Relaxed structures: Ca2Pt6Si3

One point defect at a time was put into Ca2Pt6Si3: Ca vacancy; Pt vacancy (10-fold site); Si-on-Pt antisite (10-fold site). The perfect cell has 33 atoms. Its lattice was held, and the atoms relaxed.

Ca2Pt6Si3 (P31m), relaxed in r2SCAN:
{"group": "P31m", "cell": {"a": 7.306, "c": 4.175}, "sites": [["Ca", "2b", "1/3", "2/3", 0.0002], ["Pt", "3c", 0, 0.3105, 0.4995], ["Pt", "3c", 0, 0.7831, 0.0001], ["Si", "3c", 0, 0.6295, 0.5002]]}

Ca2Pt6Si3 (P31m), relaxed in PBEsol:
{"group": "P31m", "cell": {"a": 7.259, "c": 4.152}, "sites": [["Ca", "2b", "1/3", "2/3", 0.0003], ["Pt", "3c", 0, 0.3052, 0.4994], ["Pt", "3c", 0, 0.7832, 0.0001], ["Si", "3c", 0, 0.6259, 0.5003]]}

Ca2Pt6Si3 (P31m), relaxed in r2SCAN+SOC:
{"group": "P31m", "cell": {"a": 7.302, "c": 4.161}, "sites": [["Ca", "2b", "1/3", "2/3", 0.9998], ["Pt", "3c", 0, 0.2165, 0], ["Pt", "3c", 0, 0.6921, 0.5004], ["Si", "3c", 0, 0.3724, 0.4998]]}

A neutral Ca vacancy in Ca2Pt6Si3 (P31m), 33-atom cell, relaxed in r2SCAN:
{"group": "R3", "cell": {"a": 12.654, "c": 12.526}, "sites": [["Ca", "3a", 0, 0, 0.6683], ["Ca", "3a", 0, 0, 0.9977], ["Ca", "9b", 0.0005, 0.6669, 0.6667], ["Pt", "9b", 0.0696, 0.2557, 0.3345], ["Pt", "9b", 0.0709, 0.2596, 0.6633], ["Pt", "9b", 0.0725, 0.2591, 0.002], ["Pt", "9b", 0.2015, 0.4328, 0.8339], ["Pt", "9b", 0.2016, 0.4311, 0.1671], ["Pt", "9b", 0.2059, 0.4356, 0.4993], ["Si", "9b", 0.0808, 0.8796, 0.1708], ["Si", "9b", 0.0813, 0.8791, 0.497], ["Si", "9b", 0.0865, 0.8774, 0.8323]]}

A neutral Ca vacancy in Ca2Pt6Si3 (P31m), 33-atom cell, relaxed in PBEsol:
{"group": "R3", "cell": {"a": 12.572, "c": 12.456}, "sites": [["Ca", "3a", 0, 0, 0.6683], ["Ca", "3a", 0, 0, 0.9977], ["Ca", "9b", 0.0004, 0.6669, 0.6667], ["Pt", "9b", 0.0693, 0.2559, 0.3345], ["Pt", "9b", 0.071, 0.2597, 0.6636], ["Pt", "9b", 0.0726, 0.2591, 0.0018], ["Pt", "9b", 0.198, 0.4309, 0.8334], ["Pt", "9b", 0.1982, 0.4292, 0.1674], ["Pt", "9b", 0.202, 0.4335, 0.4993], ["Si", "9b", 0.0785, 0.8786, 0.171], ["Si", "9b", 0.0791, 0.8782, 0.4969], ["Si", "9b", 0.0838, 0.8761, 0.8323]]}

A neutral Ca vacancy in Ca2Pt6Si3 (P31m), 33-atom cell, relaxed in r2SCAN+SOC:
{"group": "R3", "cell": {"a": 12.648, "c": 12.483}, "sites": [["Ca", "3a", 0, 0, 0.6683], ["Ca", "3a", 0, 0, 0.9977], ["Ca", "9b", 0.0004, 0.6669, 0.6666], ["Pt", "9b", 0.0693, 0.256, 0.3344], ["Pt", "9b", 0.0708, 0.2599, 0.6635], ["Pt", "9b", 0.0724, 0.2594, 0.002], ["Pt", "9b", 0.2004, 0.4322, 0.8337], ["Pt", "9b", 0.2004, 0.4306, 0.1672], ["Pt", "9b", 0.2044, 0.4349, 0.4994], ["Si", "9b", 0.08, 0.8793, 0.1709], ["Si", "9b", 0.0804, 0.8788, 0.4969], ["Si", "9b", 0.0855, 0.8767, 0.8323]]}

A neutral Pt vacancy (10-fold site) in Ca2Pt6Si3 (P31m), 33-atom cell, relaxed in r2SCAN:
32
Lattice="7.3058 0 4.1754 -3.6529 6.327 4.1754 -3.6529 -6.327 4.1754" pbc="T T T"
Pt -1.178 -1.997 2.096
Pt 2.319 0.021 2.096
Pt -1.165 2.017 2.089
Pt 0.781 -1.353 4.078
Pt -1.602 0.002 4.128
Pt 0.799 1.388 4.128
Pt -2.876 -4.924 4.2
Pt 5.702 0.029 4.2
Ca -3.663 2.086 4.209
Ca 0.026 4.215 4.209
Pt -2.884 4.995 4.256
Si 1.333 -2.308 6.146
Si -2.283 -3.944 6.247
Pt -1.078 -1.943 6.179
Pt 2.222 -0.038 6.179
Si 4.557 0.005 6.247
Pt 2.492 -4.316 6.282
Pt -5.025 -0.038 6.347
Si -2.669 -0.026 6.269
Pt -1.114 1.93 6.258
Si 1.357 2.299 6.269
Si -2.278 3.946 6.252
Pt 2.546 4.333 6.347
Ca 0.008 -4.039 8.34
Ca 3.494 -2.026 8.34
Ca -3.605 2.058 8.339
Ca 0.021 4.151 8.339
Pt -1.496 -0.1 8.369
Pt 0.835 1.245 8.369
Si -2.66 0.015 10.442
Si 1.317 2.311 10.442
Si 1.324 -2.293 10.557

A neutral Pt vacancy (10-fold site) in Ca2Pt6Si3 (P31m), 33-atom cell, relaxed in PBEsol:
32
Lattice="7.2586 0 4.1522 -3.6293 6.2862 4.1522 -3.6293 -6.2862 4.1522" pbc="T T T"
Pt -1.148 -1.947 2.079
Pt 2.26 0.021 2.079
Pt -1.141 1.977 2.076
Pt 0.779 -1.349 4.063
Pt -1.587 0.003 4.109
Pt 0.791 1.375 4.109
Pt -2.859 -4.89 4.173
Pt 5.664 0.03 4.173
Ca -3.635 2.074 4.184
Ca 0.021 4.185 4.184
Pt -2.865 4.963 4.224
Si 1.336 -2.313 6.131
Pt -1.058 -1.904 6.141
Pt 2.178 -0.036 6.141
Pt 2.497 -4.325 6.238
Si -2.262 -3.899 6.213
Si -2.673 -0.025 6.239
Si 4.507 0.009 6.213
Pt -1.089 1.886 6.229
Si 1.358 2.303 6.239
Si -2.253 3.903 6.216
Pt -5.021 -0.03 6.319
Pt 2.537 4.333 6.319
Ca 0.004 -4.015 8.293
Ca 3.475 -2.011 8.293
Pt -1.481 -0.106 8.323
Pt 0.832 1.229 8.323
Ca -3.581 2.046 8.295
Ca 0.019 4.124 8.295
Si -2.672 0.012 10.381
Si 1.326 2.32 10.381
Si 1.322 -2.29 10.477

A neutral Pt vacancy (10-fold site) in Ca2Pt6Si3 (P31m), 33-atom cell, relaxed in r2SCAN+SOC:
32
Lattice="7.3025 0 4.1609 -3.6512 6.3241 4.1609 -3.6512 -6.3241 4.1609" pbc="T T T"
Pt -1.168 -1.981 2.088
Pt 2.3 0.021 2.088
Pt -1.156 2.003 2.083
Pt 0.78 -1.35 4.065
Pt -1.597 0.002 4.115
Pt 0.797 1.383 4.115
Pt -2.876 -4.925 4.185
Pt 5.703 0.029 4.185
Ca -3.662 2.085 4.193
Ca 0.025 4.214 4.193
Pt -2.884 4.995 4.24
Si 1.337 -2.316 6.127
Si -2.276 -3.933 6.225
Pt -1.071 -1.93 6.155
Si -2.679 -0.027 6.248
Pt 2.207 -0.038 6.155
Si 4.544 0.004 6.225
Pt -1.105 1.914 6.238
Si 1.363 2.306 6.248
Si -2.272 3.934 6.23
Pt 2.499 -4.328 6.256
Pt -5.037 -0.036 6.326
Pt 2.55 4.344 6.326
Ca 0.008 -4.036 8.31
Ca 3.491 -2.025 8.31
Pt -1.493 -0.099 8.34
Pt 0.833 1.244 8.34
Ca -3.605 2.058 8.31
Ca 0.021 4.151 8.31
Si -2.672 0.015 10.407
Si 1.323 2.321 10.407
Si 1.328 -2.3 10.517

A neutral Si-on-Pt antisite (10-fold site) in Ca2Pt6Si3 (P31m), 33-atom cell, relaxed in r2SCAN:
33
Lattice="7.3058 0 4.1754 -3.6529 6.327 4.1754 -3.6529 -6.327 4.1754" pbc="T T T"
Pt -1.131 -1.97 2.099
Pt 2.272 -0.006 2.099
Pt -1.127 1.953 2.067
Pt 0.794 -1.375 4.145
Pt -2.845 -4.972 4.175
Ca -0.002 -4.209 4.186
Ca 3.646 -2.102 4.186
Pt -1.582 -0.02 4.174
Pt 5.728 -0.022 4.175
Pt 0.809 1.36 4.174
Ca -3.64 2.098 4.175
Ca 0.003 4.201 4.175
Pt -2.857 4.949 4.208
Pt 2.504 -4.337 6.248
Pt -1.108 -1.972 6.247
Pt -5.07 -0.047 6.238
Pt 2.262 -0.026 6.247
Pt 2.575 4.367 6.238
Si -2.292 -3.988 6.267
Si 1.343 -2.325 6.253
Si -2.721 -0.01 6.253
Si 4.599 -0.009 6.267
Pt -1.127 1.951 6.313
Si 1.369 2.352 6.253
Si -2.286 3.959 6.261
Ca 0.039 -4.182 8.342
Ca 3.602 -2.125 8.342
Pt -1.543 -0.045 8.341
Pt 0.81 1.313 8.341
Si 0.631 -1.093 8.4
Si -2.7 0.018 10.438
Si 1.334 2.347 10.438
Si 1.363 -2.361 10.482

A neutral Si-on-Pt antisite (10-fold site) in Ca2Pt6Si3 (P31m), 33-atom cell, relaxed in PBEsol:
33
Lattice="7.2586 0 4.1522 -3.6293 6.2862 4.1522 -3.6293 -6.2862 4.1522" pbc="T T T"
Pt -1.107 -1.918 2.083
Pt 2.215 -0.001 2.083
Pt -1.101 1.906 2.063
Pt 0.787 -1.364 4.12
Pt -2.83 -4.937 4.152
Ca 0.001 -4.184 4.159
Ca 3.623 -2.093 4.159
Pt -1.571 -0.02 4.15
Pt 5.691 -0.017 4.152
Pt 0.802 1.351 4.15
Ca -3.619 2.082 4.154
Ca 0.006 4.175 4.154
Pt -2.84 4.92 4.182
Pt 2.512 -4.351 6.214
Si -2.262 -3.934 6.231
Si 1.354 -2.346 6.203
Pt -1.074 -1.922 6.216
Pt -5.067 -0.043 6.22
Si -2.724 -0.012 6.22
Pt 2.202 -0.031 6.216
Si 4.538 -0.009 6.231
Si 1.372 2.354 6.22
Si -2.258 3.911 6.225
Pt 2.571 4.367 6.22
Pt -1.099 1.904 6.262
Ca 0.04 -4.146 8.297
Ca 3.571 -2.108 8.297
Si 0.634 -1.098 8.329
Pt -1.536 -0.039 8.301
Pt 0.802 1.311 8.301
Si 1.366 -2.367 10.42
Si -2.712 0.015 10.384
Si 1.343 2.357 10.384

A neutral Si-on-Pt antisite (10-fold site) in Ca2Pt6Si3 (P31m), 33-atom cell, relaxed in r2SCAN+SOC:
33
Lattice="7.3025 0 4.1609 -3.6512 6.3241 4.1609 -3.6512 -6.3241 4.1609" pbc="T T T"
Pt -1.127 -1.958 2.09
Pt 2.259 -0.003 2.09
Pt -1.122 1.944 2.067
Pt 0.79 -1.369 4.128
Pt -2.848 -4.974 4.16
Ca 0 -4.209 4.171
Ca 3.645 -2.105 4.171
Pt -1.576 -0.019 4.157
Pt 5.732 -0.021 4.16
Pt 0.804 1.356 4.157
Ca -3.642 2.095 4.162
Ca 0.007 4.202 4.162
Pt -2.86 4.953 4.194
Pt 2.508 -4.345 6.237
Si -2.285 -3.976 6.243
Si 1.347 -2.333 6.225
Pt -1.102 -1.96 6.221
Pt -5.075 -0.047 6.221
Si -2.726 -0.012 6.232
Pt 2.248 -0.026 6.221
Si 4.586 -0.009 6.243
Si 1.374 2.354 6.232
Si -2.279 3.948 6.238
Pt 2.578 4.372 6.221
Pt -1.118 1.937 6.283
Ca 0.038 -4.176 8.313
Ca 3.598 -2.121 8.313
Pt -1.539 -0.044 8.315
Pt 0.807 1.311 8.315
Si 0.631 -1.094 8.366
Si 1.366 -2.366 10.449
Si -2.707 0.017 10.403
Si 1.339 2.353 10.403
